Relaxed structures: BiSbSe3

Biaxial strain was applied to a sheet of BiSbSe3 in its plane. Positive strain is tensile. Only the atoms relaxed in the strained cells.

A sheet of BiSbSe3, +1.2% biaxial strain in its plane, relaxed in PBEsol (VASP):
5
Lattice="4.1034 0 0 -2.0517 3.5536 0 0 0 19.9237" pbc="T T F"
Se 2.052 1.185 6.549
Bi 0 2.369 8.126
Se 0 0 10.059
Sb 2.052 1.185 11.881
Se 0 2.369 13.378

A sheet of BiSbSe3, +2.4% biaxial strain in its plane, relaxed in PBEsol (VASP):
5
Lattice="4.152 0 0 -2.076 3.5958 0 0 0 19.9237" pbc="T T F"
Se 2.076 1.199 6.594
Bi 0 2.397 8.146
Se 0 0 10.058
Sb 2.076 1.199 11.86
Se 0 2.397 13.334

A sheet of BiSbSe3, +4.8% biaxial strain in its plane, relaxed in PBEsol (VASP):
5
Lattice="4.2494 0 0 -2.1247 3.68 0 0 0 19.9237" pbc="T T F"
Se 2.125 1.227 6.685
Bi 0 2.453 8.186
Se 0 0 10.056
Sb 2.125 1.227 11.821
Se 0 2.453 13.246
